Relaxed structures: LiBaPO4

In LiBaPO4, one P atom in 6 was replaced by Si, Ge or As. All runs used one cell of 42 atoms, in which the atoms and the lattice relaxed.

LiBaPO4 (Cc), relaxed in HSE06:
{"group": "Cc", "cell": {"a": 5.134, "b": 8.876, "c": 8.681, "beta": 90.04}, "sites": [["Ba", "4a", 0.4985, 0.0005, 0.8069], ["Li", "4a", 0.4986, 0.3336, 0.4986], ["O", "4a", 0.0018, 0.166, 0.7806], ["O", "4a", 0.2822, 0.162, 0.5462], ["O", "4a", 0.3478, 0.4731, 0.0481], ["O", "4a", 0.3626, 0.188, 0.0493], ["P", "4a", 0.4986, 0.3333, 0.1028]]}

LiBaPO4 (Cc), relaxed in r2SCAN:
{"group": "Cc", "cell": {"a": 5.123, "b": 8.851, "c": 8.692, "beta": 90.05}, "sites": [["Ba", "4a", 0.4986, 0.0006, 0.8061], ["Li", "4a", 0.4986, 0.3336, 0.4985], ["O", "4a", 0.0021, 0.166, 0.781], ["O", "4a", 0.2833, 0.1621, 0.5462], ["O", "4a", 0.3472, 0.4739, 0.0483], ["O", "4a", 0.3617, 0.1874, 0.0495], ["P", "4a", 0.4986, 0.3333, 0.1029]]}

Si substituting for P in LiBaPO4 (Cc), 1 in 6, spin-polarized, relaxed in HSE06:
42
Lattice="-0.0129 8.8691 -0.0195 7.8377 -4.4455 0.0519 -2.6106 -4.4119 -8.6123" pbc="T T T"
Li 2.521 -2.994 -8.446
Ba -0.091 -4.443 -7.067
Ba 5.329 -4.414 -6.965
Ba 2.567 0.102 -6.912
O 5.183 -7.485 -6.749
O 0.01 1.333 -6.691
O 2.049 -2.793 -6.556
P 0.014 1.494 -5.154
P 5.259 1.508 -5.234
P 2.571 -2.833 -5.101
O 5.984 -6.036 -4.876
O 3.372 -4.133 -4.872
O 3.488 -1.609 -4.895
O 0.733 2.813 -4.819
O 6.082 0.32 -4.707
O 3.824 1.508 -4.676
O 6.391 -2.92 -4.626
O 0.76 0.291 -4.542
Li 2.605 3.009 -4.363
Li 5.292 -1.393 -4.296
Li -0.065 -1.449 -4.229
O 1.382 -2.737 -4.128
Ba 5.12 -4.396 -2.709
Ba 2.726 -0.028 -2.67
Ba 0.009 4.387 -2.6
O 2.585 3.017 -2.468
O 5.198 -1.356 -2.37
O -0.676 7.199 -2.309
P 2.663 2.919 -0.93
P 5.248 -1.498 -0.831
Si 0.039 7.308 -0.837
O 0.881 -0.212 -0.614
O 3.376 1.602 -0.565
O 5.984 -2.81 -0.503
O 0.864 5.98 -0.504
O 1.231 2.933 -0.373
O 3.48 4.121 -0.425
O 3.802 -1.534 -0.313
O 6 -0.29 -0.243
Li 0.033 1.423 -0.098
O 6.399 2.856 -0.058
Li 2.659 5.814 -0.011

Si substituting for P in LiBaPO4 (Cc), 1 in 6, spin-polarized, relaxed in r2SCAN:
42
Lattice="-0.0317 8.8575 -0.0269 7.8071 -4.4564 0.0469 -2.5782 -4.3934 -8.6339" pbc="T T T"
Li 2.587 -2.979 -8.582
Li 0.041 1.448 -8.617
Ba -0.026 -4.367 -7
Ba 5.24 -4.38 -6.967
Ba 2.567 0.074 -6.948
O 5.178 -7.541 -6.733
O 2.403 -2.919 -6.699
O 0.005 1.317 -6.717
P 2.601 -2.889 -5.163
P 0.008 1.493 -5.18
P 5.196 1.487 -5.225
O 5.935 -6.035 -4.88
O 3.386 -1.607 -4.814
O 0.723 2.819 -4.847
O 3.396 -4.141 -4.742
O 6.349 -2.926 -4.659
O 3.745 1.508 -4.704
O 0.757 0.294 -4.561
O 5.989 0.304 -4.637
O 1.207 -2.87 -4.502
Li -0.066 -1.448 -4.311
Li 5.223 -1.429 -4.281
Li 2.577 2.996 -4.34
Ba 5.176 -4.414 -2.663
Ba 2.695 0.015 -2.639
Ba 0.001 4.383 -2.623
O 5.113 -1.487 -2.381
O 2.512 2.959 -2.445
O -0.429 7.23 -2.44
P 2.625 2.936 -0.9
Si 0.04 7.336 -0.867
P 5.221 -1.512 -0.836
O 0.903 -0.181 -0.56
O 3.364 1.641 -0.5
O 3.438 4.169 -0.464
O 0.816 5.992 -0.466
O 5.97 -2.8 -0.439
O 6.01 -0.266 -0.384
O 3.798 -1.491 -0.254
O 6.309 2.919 -0.253
O 1.204 2.956 -0.31
Li 0.04 1.435 -0.042

As substituting for P in LiBaPO4 (Cc), 1 in 6, relaxed in HSE06:
42
Lattice="0 8.907 -0.0019 7.7567 -4.4536 0.0098 -2.5549 -4.4517 -8.7208" pbc="T T T"
Li 5.206 -7.387 -8.681
Li 2.595 -3.002 -8.679
Li 0.077 1.464 -8.695
Ba 5.193 -4.465 -7.022
Ba 0.074 -4.442 -7.024
Ba 2.595 0.05 -7.023
O 5.062 -7.428 -6.794
O 2.602 -3.082 -6.789
O 0.023 1.52 -6.8
P 0.033 1.497 -5.257
P 5.182 1.492 -5.257
P 2.615 -2.984 -5.249
O 5.908 -6.121 -4.848
O 1.156 -3.003 -4.762
O 6.334 -3.001 -4.753
O 3.314 -1.673 -4.846
O 0.812 0.25 -4.804
O 5.979 0.252 -4.815
O 0.738 2.778 -4.773
O 3.387 -4.201 -4.709
O 3.756 1.462 -4.677
Li 0.023 -1.476 -4.411
Li 5.19 -1.475 -4.37
Li 2.608 2.977 -4.306
Ba 5.172 -4.461 -2.685
Ba 2.626 0.012 -2.687
Ba 0.023 4.419 -2.699
O -0.067 -1.463 -2.542
O 5.135 -1.46 -2.469
O 2.541 2.973 -2.412
P 5.186 -1.485 -0.924
P 2.596 2.966 -0.867
As 0.008 7.423 -0.866
O 5.9 -2.777 -0.49
O 5.967 -0.245 -0.452
O 3.74 -1.456 -0.399
O 0.892 -0.141 -0.384
O 3.308 1.676 -0.423
O 3.383 4.206 -0.409
O 0.77 5.994 -0.423
O 1.153 3.005 -0.338
O 6.185 3.029 -0.297

As substituting for P in LiBaPO4 (Cc), 1 in 6, relaxed in r2SCAN:
42
Lattice="-0.001 8.8789 -0.0014 7.7349 -4.4403 0.0105 -2.5481 -4.4378 -8.7353" pbc="T T T"
Li 5.189 -7.362 -8.694
Li 2.584 -2.991 -8.695
Li 0.075 1.462 -8.704
Ba 0.06 -4.422 -7.027
Ba 5.179 -4.449 -7.024
Ba 2.588 0.039 -7.026
O 5.093 -7.416 -6.807
O 2.599 -3.029 -6.806
O 0.008 1.507 -6.813
P 2.608 -2.969 -5.26
P 0.029 1.49 -5.265
P 5.172 1.483 -5.263
O 5.891 -6.098 -4.842
O 1.145 -2.998 -4.777
O 6.308 -2.994 -4.753
O 3.308 -1.665 -4.828
O 0.811 0.24 -4.814
O 5.961 0.242 -4.8
O 0.739 2.774 -4.788
O 3.38 -4.2 -4.744
O 3.73 1.454 -4.715
Li 0.022 -1.474 -4.421
Li 5.175 -1.475 -4.36
Li 2.599 2.965 -4.324
Ba 5.152 -4.448 -2.681
Ba 2.614 0.008 -2.685
Ba 0.02 4.403 -2.692
O -0.045 -1.465 -2.558
O 5.129 -1.467 -2.461
O 2.55 2.964 -2.427
P 5.169 -1.481 -0.911
P 2.589 2.958 -0.876
As 0.008 7.399 -0.874
O 5.882 -2.773 -0.464
O 3.717 -1.448 -0.395
O 5.949 -0.236 -0.441
O 0.89 -0.128 -0.393
O 3.296 1.665 -0.425
O 1.138 2.999 -0.362
O 3.374 4.2 -0.411
O 0.769 5.969 -0.419
O 6.151 3.021 -0.325
